Computed properties of LiOsSn2O6 (Fm-3m)

LiOsSn2O6 was derived from LiOsPb2O6 (Fm-3m; itself made from Ba2LiOsO6 by substitution) by replacing Pb by Sn.

Method
The geometry is from PBE (VASP, 520 eV cutoff) under symmetry constraints. Values from the machine-learned potential MACE-MPA-0, r2SCAN (our DFT code) and PBEsol (our DFT code) follow a separate relaxation.

Computing times, on virtual CPUs of a shared Intel Xeon (Granite Rapids) server
Method | k-points | One run
PBE (VASP) | 7×7×7 | not given
PBEsol (our DFT code) | 7×7×7 | 9.9 s on 1 CPU
r2SCAN (our DFT code) | 7×7×7 | 17 s on 1 CPU
MACE-MPA-0 | n/a | under 1 s on 1 CPU
One run is the wall time to compute the 10-atom cell from scratch, at fixed geometry with those k-points, plus any analysis of its bands, orbitals and charges, which differs between methods.

A machine-learned potential finds that this structure, once disturbed, distorts and gains at least 178 meV per atom. The density of states is a broadened average over interpolated bands, and can be 20% or more from the value at the Fermi level itself.

Structure
The crystal is cubic (Fm-3m). Its primitive cell in extended XYZ format, in Å:
10
Lattice="0 3.9466 3.9466 3.9466 0 3.9466 3.9466 3.9466 0" pbc="T T T"
Li 3.947 3.947 3.947
O 3.947 1.898 3.947
O 3.947 3.947 5.996
O 3.947 5.996 3.947
O 3.947 3.947 1.898
O 5.996 3.947 3.947
O 1.898 3.947 3.947
Os 0 0 0
Sn 5.92 5.92 5.92
Sn 1.973 1.973 1.973

Properties
Method | Formation energy (eV/atom) | Volume per atom (Å³) | Density of states at E_F (states/eV per atom) | Highest phonon at Γ (cm⁻¹)
PBE | −1.126 | 12.29 | 0.31 | n/a
MACE-MPA-0 | −1.271 | 12.59 | n/a | 732
r2SCAN | −1.182 | 11.88 | 0.30 | n/a
PBEsol | −1.207 | 11.71 | 0.29 | n/a

It has no band gap in PBE, and the states at the Fermi level are mainly Os d and O p.

Stability
At 0 K, PBE in our DFT code finds it unstable, with imaginary vibration at the zone centre (down to 194i cm⁻¹).